Relaxed structures: Na16Ba6N

One point defect at a time was put into Na16Ba6N: Na vacancy (6-fold site); Ba-on-Na antisite (6-fold site). The perfect cell has 46 atoms. Its lattice was held, and the atoms relaxed.

A neutral Na vacancy (6-fold site) in Na16Ba6N (Im-3m), 46-atom cell, relaxed in r2SCAN:
{"group": "R-3m", "cell": {"a": 17.577, "c": 21.527}, "sites": [["Ba", "18h", 0.0757, 0.1514, 0.1759], ["Ba", "18h", 0.0766, 0.1533, 0.674], ["N", "6c", 0, 0, 0.2473], ["Na", "3b", 0, 0, 0.5], ["Na", "9d", 0, 0.5, 0.5], ["Na", "9e", 0, 0.5, 0], ["Na", "18h", 0.1027, 0.5514, 0.1466], ["Na", "18h", 0.1102, 0.2204, 0.9795], ["Na", "36i", 0.0017, 0.3485, 0.7497]]}

A neutral Na vacancy (6-fold site) in Na16Ba6N (Im-3m), 46-atom cell, relaxed in PBEsol:
{"group": "R-3m", "cell": {"a": 17.249, "c": 21.126}, "sites": [["Ba", "18h", 0.0758, 0.1516, 0.1766], ["Ba", "18h", 0.0767, 0.1533, 0.6737], ["N", "6c", 0, 0, 0.2484], ["Na", "3b", 0, 0, 0.5], ["Na", "9d", 0, 0.5, 0.5], ["Na", "9e", 0, 0.5, 0], ["Na", "18h", 0.1028, 0.5514, 0.1465], ["Na", "18h", 0.1094, 0.2188, 0.9788], ["Na", "36i", 0.0018, 0.3487, 0.7497]]}

A neutral Ba-on-Na antisite (6-fold site) in Na16Ba6N (Im-3m), 46-atom cell, relaxed in r2SCAN:
{"group": "R-3m", "cell": {"a": 17.577, "c": 21.527}, "sites": [["Ba", "3a", 0, 0, 0], ["Ba", "18h", 0.0744, 0.1488, 0.6719], ["Ba", "18h", 0.076, 0.1521, 0.1764], ["N", "6c", 0, 0, 0.2572], ["Na", "3b", 0, 0, 0.5], ["Na", "9d", 0, 0.5, 0.5], ["Na", "9e", 0, 0.5, 0], ["Na", "18h", 0.0864, 0.5432, 0.6488], ["Na", "18h", 0.1021, 0.551, 0.1478], ["Na", "36i", 0, 0.3471, 0.2496]]}

A neutral Ba-on-Na antisite (6-fold site) in Na16Ba6N (Im-3m), 46-atom cell, relaxed in PBEsol:
{"group": "R-3m", "cell": {"a": 17.249, "c": 21.126}, "sites": [["Ba", "3a", 0, 0, 0], ["Ba", "18h", 0.0745, 0.149, 0.6729], ["Ba", "18h", 0.0759, 0.1518, 0.1748], ["N", "6c", 0, 0, 0.2559], ["Na", "3b", 0, 0, 0.5], ["Na", "9d", 0, 0.5, 0.5], ["Na", "9e", 0, 0.5, 0], ["Na", "18h", 0.0875, 0.5437, 0.6492], ["Na", "18h", 0.102, 0.551, 0.1479], ["Na", "36i", 0.0004, 0.3469, 0.2495]]}
